Relaxed structures: KTaN2

In KTaN2, every N atom was replaced by P or As. Each began in the structure of KTaN2, and the atoms and the lattice relaxed within its symmetry.

KTaN2 (I-42d), relaxed in vdW-DF2 (VASP):
{"group": "I-42d", "cell": {"a": 5.921, "c": 8.858}, "sites": [["K", "4a", 0, 0, 0], ["N", "8d", 0.1155, 0.75, 0.625], ["Ta", "4b", 0, 0, 0.5]]}

KTaN2 (I-42d), relaxed in WC (SIESTA):
{"group": "I-42d", "cell": {"a": 5.806, "c": 8.631}, "sites": [["K", "4a", 0, 0, 0], ["N", "8d", 0.1192, 0.75, 0.625], ["Ta", "4b", 0, 0, 0.5]]}

KTaP2 (I-42d), relaxed in PBEsol (our DFT code):
{"group": "I-42d", "cell": {"a": 6.874, "c": 10.282}, "sites": [["K", "4a", 0, 0, 0], ["P", "8d", 0.1399, 0.75, 0.625], ["Ta", "4b", 0, 0, 0.5]]}

KTaP2 (I-42d), relaxed in vdW-DF2 (VASP):
{"group": "I-42d", "cell": {"a": 7.013, "c": 10.475}, "sites": [["K", "4a", 0, 0, 0], ["P", "8d", 0.1439, 0.75, 0.625], ["Ta", "4b", 0, 0, 0.5]]}

KTaP2 (I-42d), relaxed in LAK (VASP):
{"group": "I-42d", "cell": {"a": 6.951, "c": 10.325}, "sites": [["K", "4a", 0, 0, 0], ["P", "8d", 0.143, 0.75, 0.625], ["Ta", "4b", 0, 0, 0.5]]}

KTaP2 (I-42d), relaxed in WC (SIESTA):
{"group": "I-42d", "cell": {"a": 6.895, "c": 10.19}, "sites": [["K", "4a", 0, 0, 0], ["P", "8d", 0.1412, 0.75, 0.625], ["Ta", "4b", 0, 0, 0.5]]}

KTaAs2 (I-42d), relaxed in PBEsol (our DFT code):
{"group": "I-42d", "cell": {"a": 7.058, "c": 10.686}, "sites": [["As", "8d", 0.1434, 0.75, 0.625], ["K", "4a", 0, 0, 0], ["Ta", "4b", 0, 0, 0.5]]}

KTaAs2 (I-42d), relaxed in vdW-DF2 (VASP):
{"group": "I-42d", "cell": {"a": 7.242, "c": 10.895}, "sites": [["As", "8d", 0.1498, 0.75, 0.625], ["K", "4a", 0, 0, 0], ["Ta", "4b", 0, 0, 0.5]]}

KTaAs2 (I-42d), relaxed in LAK (VASP):
{"group": "I-42d", "cell": {"a": 7.165, "c": 10.734}, "sites": [["As", "8d", 0.1472, 0.75, 0.625], ["K", "4a", 0, 0, 0], ["Ta", "4b", 0, 0, 0.5]]}

KTaAs2 (I-42d), relaxed in WC (SIESTA):
{"group": "I-42d", "cell": {"a": 7.068, "c": 10.597}, "sites": [["As", "8d", 0.1458, 0.75, 0.625], ["K", "4a", 0, 0, 0], ["Ta", "4b", 0, 0, 0.5]]}
